Relaxed structures: Zr3Ti4As4

One point defect at a time was put into Zr3Ti4As4: Ti-on-As antisite (9-fold site); Zr vacancy (11-fold site); Zr interstitial. The perfect cell has 33 atoms. Its lattice was held, and the atoms relaxed.

Zr3Ti4As4 (Immm), relaxed in PBEsol:
{"group": "Immm", "cell": {"a": 3.557, "b": 7.63, "c": 14.047}, "sites": [["As", "4h", 0, 0.2055, 0.5], ["As", "4i", 0, 0, 0.2421], ["Ti", "8l", 0, 0.3078, 0.3278], ["Zr", "2a", 0, 0, 0], ["Zr", "4j", 0, 0.5, 0.1104]]}

Zr3Ti4As4 (Immm), relaxed in r2SCAN+D3(BJ):
{"group": "Immm", "cell": {"a": 3.578, "b": 7.656, "c": 14.045}, "sites": [["As", "4h", 0, 0.2065, 0.5], ["As", "4i", 0, 0, 0.2417], ["Ti", "8l", 0, 0.3081, 0.3276], ["Zr", "2a", 0, 0, 0], ["Zr", "4j", 0, 0.5, 0.11]]}

A neutral Ti-on-As antisite (9-fold site) in Zr3Ti4As4 (Immm), 33-atom cell, relaxed in r2SCAN:
{"group": "Imm2", "cell": {"a": 10.804, "b": 14.121, "c": 7.704}, "sites": [["As", "2a", 0, 0, 0.8486], ["As", "4c", 0.1578, 0.5, 0.3735], ["As", "4c", 0.1825, 0.5, 0.9583], ["As", "4d", 0, 0.2644, 0.6743], ["As", "8e", 0.1647, 0.24, 0.1653], ["Ti", "2a", 0, 0, 0.4568], ["Ti", "4d", 0, 0.1715, 0.9758], ["Ti", "4d", 0, 0.1763, 0.3683], ["Ti", "8e", 0.1662, 0.3269, 0.4728], ["Ti", "8e", 0.1721, 0.3285, 0.8628], ["Zr", "2b", 0, 0.5, 0.6824], ["Zr", "4c", 0.1692, 0, 0.137], ["Zr", "4d", 0, 0.3902, 0.1611], ["Zr", "8e", 0.1686, 0.1147, 0.678]]}

A neutral Ti-on-As antisite (9-fold site) in Zr3Ti4As4 (Immm), 33-atom cell, relaxed in PBEsol:
{"group": "Imm2", "cell": {"a": 10.672, "b": 14.047, "c": 7.63}, "sites": [["As", "2a", 0, 0, 0.8484], ["As", "4c", 0.1567, 0.5, 0.3718], ["As", "4c", 0.1842, 0.5, 0.959], ["As", "4d", 0, 0.2629, 0.6746], ["As", "8e", 0.1648, 0.2399, 0.1655], ["Ti", "2a", 0, 0, 0.4548], ["Ti", "4d", 0, 0.1705, 0.976], ["Ti", "4d", 0, 0.1753, 0.3687], ["Ti", "8e", 0.1656, 0.3273, 0.4728], ["Ti", "8e", 0.1717, 0.3288, 0.8631], ["Zr", "2b", 0, 0.5, 0.6842], ["Zr", "4c", 0.1701, 0, 0.1356], ["Zr", "4d", 0, 0.3894, 0.1597], ["Zr", "8e", 0.169, 0.1148, 0.6789]]}

A neutral Ti-on-As antisite (9-fold site) in Zr3Ti4As4 (Immm), 33-atom cell, relaxed in r2SCAN+D3(BJ):
{"group": "Imm2", "cell": {"a": 10.734, "b": 14.045, "c": 7.656}, "sites": [["As", "2b", 0, 0.5, 0.8488], ["As", "4c", 0.1577, 0, 0.3733], ["As", "4c", 0.1823, 0, 0.9586], ["As", "4d", 0, 0.2356, 0.6742], ["As", "8e", 0.1646, 0.2605, 0.1652], ["Ti", "2b", 0, 0.5, 0.4568], ["Ti", "4d", 0, 0.3243, 0.3684], ["Ti", "4d", 0, 0.3289, 0.9756], ["Ti", "8e", 0.1661, 0.173, 0.4725], ["Ti", "8e", 0.172, 0.1713, 0.8629], ["Zr", "2a", 0, 0, 0.6822], ["Zr", "4c", 0.1692, 0.5, 0.1378], ["Zr", "4d", 0, 0.11, 0.1607], ["Zr", "8e", 0.1688, 0.3853, 0.6781]]}

A neutral Zr vacancy (11-fold site) in Zr3Ti4As4 (Immm), 33-atom cell, relaxed in r2SCAN:
{"group": "Imm2", "cell": {"a": 7.704, "b": 10.804, "c": 14.121}, "sites": [["As", "2a", 0, 0, 0.2415], ["As", "2a", 0, 0, 0.7602], ["As", "4c", 0.2062, 0, 0.4997], ["As", "4d", 0, 0.3366, 0.2448], ["As", "4d", 0, 0.3382, 0.7502], ["As", "8e", 0.2185, 0.3271, 0.4974], ["Ti", "4c", 0.1901, 0.5, 0.8264], ["Ti", "4c", 0.1945, 0.5, 0.1739], ["Ti", "8e", 0.1904, 0.1714, 0.8259], ["Ti", "8e", 0.1907, 0.1666, 0.1721], ["Zr", "2a", 0, 0, 0.0133], ["Zr", "2b", 0, 0.5, 0.5893], ["Zr", "4d", 0, 0.166, 0.3891], ["Zr", "4d", 0, 0.1664, 0.6079], ["Zr", "4d", 0, 0.3378, 0.0202]]}

A neutral Zr vacancy (11-fold site) in Zr3Ti4As4 (Immm), 33-atom cell, relaxed in PBEsol:
{"group": "Imm2", "cell": {"a": 7.63, "b": 10.672, "c": 14.047}, "sites": [["As", "2a", 0, 0, 0.2404], ["As", "2a", 0, 0, 0.7583], ["As", "4c", 0.2041, 0, 0.4991], ["As", "4d", 0, 0.337, 0.7516], ["As", "4d", 0, 0.3385, 0.2476], ["As", "8e", 0.2159, 0.3275, 0.4981], ["Ti", "4c", 0.1909, 0.5, 0.8266], ["Ti", "4c", 0.1935, 0.5, 0.1722], ["Ti", "8e", 0.1903, 0.1695, 0.8273], ["Ti", "8e", 0.1904, 0.1687, 0.172], ["Zr", "2a", 0, 0, 0.0136], ["Zr", "2b", 0, 0.5, 0.5926], ["Zr", "4d", 0, 0.1663, 0.3886], ["Zr", "4d", 0, 0.1667, 0.6083], ["Zr", "4d", 0, 0.3378, 0.0139]]}

A neutral Zr vacancy (11-fold site) in Zr3Ti4As4 (Immm), 33-atom cell, relaxed in r2SCAN+D3(BJ):
{"group": "Imm2", "cell": {"a": 7.656, "b": 10.734, "c": 14.045}, "sites": [["As", "2a", 0, 0, 0.241], ["As", "2a", 0, 0, 0.7604], ["As", "4c", 0.2057, 0, 0.4997], ["As", "4d", 0, 0.3374, 0.2459], ["As", "4d", 0, 0.3379, 0.7511], ["As", "8e", 0.2175, 0.3275, 0.4976], ["Ti", "4c", 0.1904, 0.5, 0.8266], ["Ti", "4c", 0.1941, 0.5, 0.1735], ["Ti", "8e", 0.1905, 0.1673, 0.172], ["Ti", "8e", 0.1908, 0.1707, 0.8265], ["Zr", "2a", 0, 0, 0.0122], ["Zr", "2b", 0, 0.5, 0.5901], ["Zr", "4d", 0, 0.1661, 0.3892], ["Zr", "4d", 0, 0.1665, 0.6083], ["Zr", "4d", 0, 0.3378, 0.0169]]}

A neutral Zr interstitial in Zr3Ti4As4 (Immm), 33-atom cell, relaxed in r2SCAN:
34
Lattice="0 7.7036 0 5.4018 3.8518 7.0604 5.4018 3.8518 -7.0604" pbc="T T T"
Zr 5.402 10.74 -6.325
Zr 5.402 7.656 -5.545
Ti 3.676 5.332 -4.762
Ti 7.128 5.332 -4.762
Ti 3.499 10.021 -4.537
Ti 7.304 10.021 -4.537
As 5.402 11.543 -3.672
As 3.594 7.649 -3.443
As 7.209 7.649 -3.443
Ti 5.402 6.226 -2.483
Ti 5.402 9.167 -2.474
Zr 3.66 3.934 -1.611
Zr 7.144 11.638 -1.611
As 1.983 2.437 -0.08
As 5.402 9.983 -0.06
As 8.82 10.14 -0.08
As 1.98 5.367 0.004
As 5.402 5.524 -0.014
Zr 3.535 7.752 -0.037
Zr 7.268 7.752 -0.037
As 8.824 13.07 0.004
Zr 3.66 3.872 1.535
Zr 7.144 11.576 1.535
Ti 5.402 6.342 2.4
Ti 5.402 9.283 2.408
As 3.594 7.86 3.368
As 7.21 7.86 3.368
As 5.402 3.966 3.597
Ti 3.498 5.488 4.462
Ti 7.306 5.488 4.462
Ti 3.676 10.177 4.686
Ti 7.128 10.177 4.686
Zr 5.402 7.852 5.469
Zr 5.402 4.772 6.249

A neutral Zr interstitial in Zr3Ti4As4 (Immm), 33-atom cell, relaxed in PBEsol:
34
Lattice="0 7.6297 0 5.336 3.8149 7.0237 5.336 3.8149 -7.0237" pbc="T T T"
Zr 5.336 10.628 -6.291
Zr 5.336 7.581 -5.516
Ti 3.63 5.282 -4.745
Ti 7.042 5.282 -4.745
Ti 3.447 9.92 -4.521
Ti 7.225 9.92 -4.521
As 5.336 11.426 -3.664
As 3.551 7.571 -3.432
As 7.121 7.571 -3.432
Ti 5.336 6.16 -2.466
Ti 5.336 9.078 -2.459
Zr 3.62 3.899 -1.613
Zr 7.052 11.528 -1.613
As 1.969 2.421 -0.078
As 5.336 9.898 -0.063
As 8.703 10.051 -0.078
As 1.967 5.308 0.003
As 5.336 5.461 -0.011
Zr 3.505 7.679 -0.037
Zr 7.167 7.679 -0.037
As 8.705 12.938 0.003
Zr 3.62 3.832 1.538
Zr 7.052 11.462 1.538
Ti 5.336 6.282 2.385
Ti 5.336 9.2 2.391
As 3.551 7.789 3.357
As 7.121 7.789 3.357
As 5.336 3.934 3.589
Ti 3.446 5.439 4.446
Ti 7.226 5.439 4.446
Ti 3.63 10.077 4.669
Ti 7.042 10.077 4.669
Zr 5.336 7.779 5.44
Zr 5.336 4.734 6.215

A neutral Zr interstitial in Zr3Ti4As4 (Immm), 33-atom cell, relaxed in r2SCAN+D3(BJ):
34
Lattice="0 7.6555 0 5.367 3.8278 7.0226 5.367 3.8278 -7.0226" pbc="T T T"
Zr 5.367 10.671 -6.292
Zr 5.367 7.608 -5.514
Ti 3.653 5.3 -4.74
Ti 7.081 5.3 -4.74
Ti 3.474 9.956 -4.516
Ti 7.26 9.956 -4.516
As 5.367 11.469 -3.656
As 3.571 7.599 -3.422
As 7.163 7.599 -3.422
Ti 5.367 6.185 -2.467
Ti 5.367 9.11 -2.46
Zr 3.638 3.91 -1.605
Zr 7.096 11.566 -1.605
As 1.971 2.425 -0.079
As 5.367 9.922 -0.062
As 8.763 10.08 -0.079
As 1.97 5.331 0.004
As 5.367 5.489 -0.013
Zr 3.516 7.705 -0.037
Zr 7.218 7.705 -0.037
As 8.764 12.987 0.004
Zr 3.638 3.846 1.53
Zr 7.096 11.502 1.53
Ti 5.367 6.302 2.386
Ti 5.367 9.227 2.393
As 3.571 7.812 3.347
As 7.164 7.812 3.347
As 5.367 3.943 3.581
Ti 3.474 5.455 4.441
Ti 7.26 5.455 4.441
Ti 3.653 10.112 4.665
Ti 7.081 10.112 4.665
Zr 5.367 7.804 5.439
Zr 5.367 4.741 6.217
